Tetragonal ScHfV2P2 from first principles

ScHfV2P2 was built from ScZrV2Sb2 (I4mm) by replacing Sb by P, then replacing Zr by Hf.

How was it computed?
Structure relaxed by r2SCAN in our DFT code. Relaxed separately: the hybrid HSE06 (our DFT code), PBEsol (our DFT code) and the machine-learned potential PET-OMAD-S.

Computing times, on virtual CPUs of a shared AMD EPYC server
Method | k-points | One run
r2SCAN (our DFT code) | 10×10×10 | 70 s on 1 CPU
r2SCAN (VASP) | 10×10×10 | not given
PBEsol (our DFT code) | 10×10×10 | 55 s on 1 CPU
r2SCAN+SOC (our DFT code) | 10×10×10 | 2.9 min on 1 CPU
OFR2 (VASP) | 10×10×10 | not given
HSE06 (our DFT code) | 8×8×8 | 72 s on 6 CPUs
PET-OMAD-S | n/a | under 1 s on 1 CPU
PBEsol+DMFT (w2dynamics) | 12×12×12 | not given
One run is the wall time to compute the 6-atom cell from scratch, at fixed geometry with those k-points, plus any analysis of its bands, orbitals and charges, which differs between methods. DMFT's k-points and times are for primitive cells, which can have fewer atoms, and one run covers its bands and all the iterations of its loop.

The formation energy's elemental references include orthorhombic P. HSE06 tends to make a metal's bands too wide and its moments too large, so a GGA is often nearer to measurement. The density of states is a broadened average over interpolated bands, and can be 20% or more from the value at the Fermi level itself.

What does the calculation predict?
Property | r2SCAN | HSE06 | PBEsol | PET-OMAD-S
Formation energy (eV/atom) | −1.183 | −1.250 | −1.157 | −1.127
Volume per atom (Å³) | 15.09 | 14.95 | 14.73 | 14.73
Bulk modulus (GPa) | n/a | 176 | 174 | 160
Density of states at E_F (states/eV per atom) | 0.37 | 0.29 | 0.39 | n/a
Shear modulus (GPa) | n/a | 108 | 102 | 76
Debye temperature from elasticity (K) | n/a | 522 | 505 | 438
Highest phonon at Γ (cm⁻¹) | 378 | 387 | 382 | 365

It has no band gap in r2SCAN. It has none in HSE06 either. Dynamical mean-field theory (PBEsol+DMFT in w2dynamics; U = 4.9 eV and J = 0.64 eV on V d; a static U of 2 eV on P p) describes the paramagnet at 600 K. Such results depend on U and J, and some true Mott insulators stay metals. The paramagnet is a Fermi liquid. It has a mass enhancement of 1.2 and no large unscreened d moment.

What is known of its stability?
At 0 K, r2SCAN finds no imaginary vibration at the zone centre, though PET-OMAD-S finds it unstable, with imaginary vibration in a supercell of 24 atoms (down to 62i cm⁻¹).

Where are the atoms?
data_ScHfV2P2
_symmetry_space_group_name_H-M 'I4mm'
_symmetry_Int_Tables_number 107
_cell_length_a 3.622
_cell_length_b 3.622
_cell_length_c 13.802
_cell_angle_alpha 90
_cell_angle_beta 90
_cell_angle_gamma 90
loop_
_atom_site_label
_atom_site_fract_x
_atom_site_fract_y
_atom_site_fract_z
Sc1 0 0 0.0058
V1 0 0.5 0.3298
Hf1 0 0 0.6561
P1 0 0 0.4565
P2 0 0 0.2018